Relaxed structures: SrMnIrP2

In SrMnIrP2, every Ir atom was replaced by Co, Cu, Ru or Rh. Each began in the structure of SrMnIrP2, and the atoms and the lattice relaxed within its symmetry.

SrMnIrP2 (I-4m2), relaxed in PBEsol:
{"group": "I-4m2", "cell": {"a": 3.931, "c": 11.138}, "sites": [["Ir", "2c", 0, 0.5, 0.25], ["Mn", "2d", 0, 0.5, 0.75], ["P", "4e", 0, 0, 0.3533], ["Sr", "2a", 0, 0, 0]]}

SrMnIrP2 (I-4m2), relaxed in r2SCAN:
{"group": "I-4m2", "cell": {"a": 3.944, "c": 11.459}, "sites": [["Ir", "2c", 0, 0.5, 0.25], ["Mn", "2d", 0, 0.5, 0.75], ["P", "4e", 0, 0, 0.35], ["Sr", "2a", 0, 0, 0]]}

SrMnIrP2 (I-4m2), relaxed in HSE06:
{"group": "I-4m2", "cell": {"a": 3.962, "c": 11.204}, "sites": [["Ir", "2c", 0, 0.5, 0.25], ["Mn", "2d", 0, 0.5, 0.75], ["P", "4e", 0, 0, 0.3479], ["Sr", "2a", 0, 0, 0]]}

SrMnCoP2 (I-4m2), relaxed in r2SCAN:
{"group": "I-4m2", "cell": {"a": 3.792, "c": 11.495}, "sites": [["Co", "2c", 0, 0.5, 0.25], ["Mn", "2d", 0, 0.5, 0.75], ["P", "4e", 0, 0, 0.3457], ["Sr", "2a", 0, 0, 0]]}

SrMnCoP2 (I-4m2), relaxed in HSE06:
{"group": "I-4m2", "cell": {"a": 3.806, "c": 11.168}, "sites": [["Co", "2c", 0, 0.5, 0.25], ["Mn", "2d", 0, 0.5, 0.75], ["P", "4e", 0, 0, 0.3433], ["Sr", "2a", 0, 0, 0]]}

SrMnCuP2 (I-4m2), spin-polarized, not the ground state, relaxed in r2SCAN (doubtful):
{"group": "I-4m2", "cell": {"a": 3.94, "c": 12.102}, "sites": [["Cu", "2c", 0, 0.5, 0.25], ["Mn", "2d", 0, 0.5, 0.75], ["P", "4e", 0, 0, 0.3604], ["Sr", "2a", 0, 0, 0]]}

SrMnCuP2 (I-4m2), spin-polarized, not the ground state, relaxed in HSE06 (doubtful):
{"group": "I-4m2", "cell": {"a": 4.001, "c": 11.902}, "sites": [["Cu", "2c", 0, 0.5, 0.25], ["Mn", "2d", 0, 0.5, 0.75], ["P", "4e", 0, 0, 0.3646], ["Sr", "2a", 0, 0, 0]]}

SrMnRuP2 (I-4m2), spin-polarized, not the ground state, relaxed in r2SCAN (doubtful):
{"group": "I-4m2", "cell": {"a": 3.87, "c": 12.214}, "sites": [["Mn", "2d", 0, 0.5, 0.75], ["P", "4e", 0, 0, 0.3575], ["Ru", "2c", 0, 0.5, 0.25], ["Sr", "2a", 0, 0, 0]]}

SrMnRhP2 (I-4m2), relaxed in r2SCAN:
{"group": "I-4m2", "cell": {"a": 3.935, "c": 11.425}, "sites": [["Mn", "2d", 0, 0.5, 0.75], ["P", "4e", 0, 0, 0.3494], ["Rh", "2c", 0, 0.5, 0.25], ["Sr", "2a", 0, 0, 0]]}

SrMnRhP2 (I-4m2), relaxed in HSE06:
{"group": "I-4m2", "cell": {"a": 3.944, "c": 11.193}, "sites": [["Mn", "2d", 0, 0.5, 0.75], ["P", "4e", 0, 0, 0.3473], ["Rh", "2c", 0, 0.5, 0.25], ["Sr", "2a", 0, 0, 0]]}

SrMnCoP2 (I-4m2), held on the lattice of SrMnIrP2, relaxed in PBEsol:
{"group": "I-4m2", "cell": {"a": 3.931, "c": 11.138}, "sites": [["Co", "2c", 0, 0.5, 0.25], ["Mn", "2d", 0, 0.5, 0.75], ["P", "4e", 0, 0, 0.3444], ["Sr", "2a", 0, 0, 0]]}

SrMnCoP2 (I-4m2), held on the lattice of SrMnIrP2, relaxed in r2SCAN:
{"group": "I-4m2", "cell": {"a": 3.944, "c": 11.459}, "sites": [["Co", "2c", 0, 0.5, 0.25], ["Mn", "2d", 0, 0.5, 0.75], ["P", "4e", 0, 0, 0.3415], ["Sr", "2a", 0, 0, 0]]}

SrMnCoP2 (I-4m2), held on the lattice of SrMnIrP2, relaxed in HSE06:
{"group": "I-4m2", "cell": {"a": 3.962, "c": 11.203}, "sites": [["Co", "2c", 0, 0.5, 0.25], ["Mn", "2d", 0, 0.5, 0.75], ["P", "4e", 0, 0, 0.3382], ["Sr", "2a", 0, 0, 0]]}
